TmLaMn2Ag4 (Cmcm)

The starting structure is that of LaRhSn2 (Cmcm), with the La on one of its sites replaced by Tm, Rh replaced by Mn, and Sn replaced by Ag.

Method
VASP relaxed the atoms and the lattice in PBE, with PBE PAW potentials (Mn_pv, Ag, La, Tm_3), a 520 eV cutoff, Gaussian smearing of 0.1 eV and 6×6×3 k-points along the computed cell's own vectors. The spins are collinear and spin–orbit coupling is left out, so no moment has an orbital part. An atom's moment is the part within a sphere round it, so the atoms' moments needn't add up to the cell's. In a test, such moments on V to Ni lay typically 0.2 to 0.4 μB from measured ordered moments. In a test, a search of spin orders like the one below ended with antiparallel spins for three in four known antiferromagnets, and with parallel ones for seven in eight ferromagnets.

Computing times, on virtual CPUs of a shared Intel Xeon server
Method | k-points | Work | Runs | Total CPU time
PBE (VASP) | 6×6×3 | 1 cell of 16 atoms, relaxed | 5 | 7.7 h
A total includes any relaxation, mostly from another method's geometry, and further runs for band edges, spin states, other properties or references, whose cells and meshes can differ.

The 4f electrons of Tm are frozen in the core, as in Tm³⁺, so no computed moment includes theirs. By Hund's rules the free ion has 7 μB, from spin and orbit together, and a crystal's field can lower that. The PBE formation energy is against the pure elements, each relaxed by the same method, and has no fitted corrections. In a test on known compounds, such values lay typically 0.05 eV per atom from measured enthalpies, and over 0.18 in one case of ten.

Structure
The crystal is orthorhombic (Cmcm). Its 16-atom cell in fractional coordinates:
a, b, c = 8.706, 8.706, 9.195 Å; α, β, γ = 90°, 90°, 149.67°
Mn 0.6556 0.3444 0.0307
Mn 0.3444 0.6556 0.5307
Mn 0.6556 0.3444 0.4693
Mn 0.3444 0.6556 0.9693
Ag 0.3957 0.6043 0.25
Ag 0.4411 0.5589 0.75
Ag 0.6043 0.3957 0.75
Ag 0.5589 0.4411 0.25
Ag 0.1873 0.8127 0.8983
Ag 0.8127 0.1873 0.1017
Ag 0.8127 0.1873 0.3983
Ag 0.1873 0.8127 0.6017
La 0 0 0
La 0 0 0.5
Tm 0.7948 0.2052 0.75
Tm 0.2052 0.7948 0.25

Spin moments in μB, without the 4f electrons of Tm, in the same order of atoms:
PBE: 3.73 3.73 3.73 3.73 0.02 0.01 0.02 0.01 0.02 0.02 0.02 0.02 −0.16 −0.16 −0.22 −0.22

Results
Net spin moment of the 16-atom cell, without the 4f electrons of Tm: PBE gives 14.21 μB
Formation energy: PBE gives 0.045 eV/atom
Volume: PBE gives 22.00 Å³ per atom

In PBE the state given has parallel spins, and no gap or one of under 0.1 eV. Its spins started with sizes of 4 μB on Mn. The crystal was first relaxed from a start with parallel spins, and two other patterns of signs were then tried at that geometry. The first state is the one given. The nearest other had antiparallel spins that cancel, and lay 57 meV per atom of Mn above it. An order that wasn't tried may lie lower. The relaxation kept the symmetry of the atoms and their starting spins. Any distortions of under 0.02 Å were then averaged out.

As the formation energy is positive, the crystal is unstable against its elements in this method.